Crystal record: Na3ReO4 (Imm2)

This crystal was built from Cs3ReO4 (Imm2) by replacing Cs by Na.

VASP relaxed the cell in PBEsol, with PBE PAW potentials (O, Na_pv, Re), a 520 eV cutoff, Gaussian smearing of 0.02 eV. That geometry also served for the hybrid HSE06 (VASP). A copy was also relaxed with the machine-learned potential MACE-MPA-0+D3(BJ).

Computing times, on virtual CPUs of a shared Intel Xeon server
Method | k-points | One run
PBEsol (VASP) | 5×5×5 | not given
r2SCAN (Quantum ESPRESSO) | 5×5×5 | 8.1 min on 4 CPUs
TASK (VASP) | 5×5×5 | not given
HSE06 (VASP) | 3×3×3 | not given
HSEsol (VASP) | 3×3×3 | not given
MACE-MPA-0+D3(BJ) | n/a | under 1 s on 1 CPU
One run is the wall time to compute the 8-atom cell from scratch, at fixed geometry with those k-points, plus any analysis of its bands, orbitals and charges, which differs between methods. Semilocal runs correct the energies, forces and stresses of HSE06 (VASP) and HSEsol (VASP) for a coarse k-mesh, and a single run's time leaves them out.

The cell's proportions changed by 26% as it relaxed. A machine-learned potential finds that this structure, once disturbed, distorts and gains at least 58 meV per atom. Spin-orbit coupling is left out of the properties listed below, though the crystal holds Re. The HSE06 k-mesh is coarse, which can put its gap about 0.05 eV off.

The crystal is orthorhombic (Imm2). Its primitive cell in POSCAR format:
Na3ReO4
1.0
-3.1448 4.1279 2.419
3.1448 -4.1279 2.419
3.1448 4.1279 -2.419
O Na Re
4 3 1
Direct
0.3907 0.6086 0.2179
0.3907 0.1728 0.7821
0.2946 0.0157 0.2789
0.7368 0.0157 0.7211
0.015 0.015 0
0.7148 0.4864 0.2284
0.2579 0.4864 0.7716
0.4729 0.9729 0.5

Method | Band gap (eV) | Formation energy (eV/atom) | Volume per atom (Å³) | Harmonic-mean hole mass (m_e)
PBEsol | 1.74 | −1.539 | 15.70 | n/a
HSE06 | 3.21 | n/a | n/a | 1.96
MACE-MPA-0+D3(BJ) | n/a | −1.683 | 15.94 | n/a

In PBEsol the gap is direct; the valence edge is mainly Re d; the conduction edge is mainly Re d and O p.

At 0 K, PBEsol finds it unstable, with imaginary vibration at the zone centre (down to 90i cm⁻¹).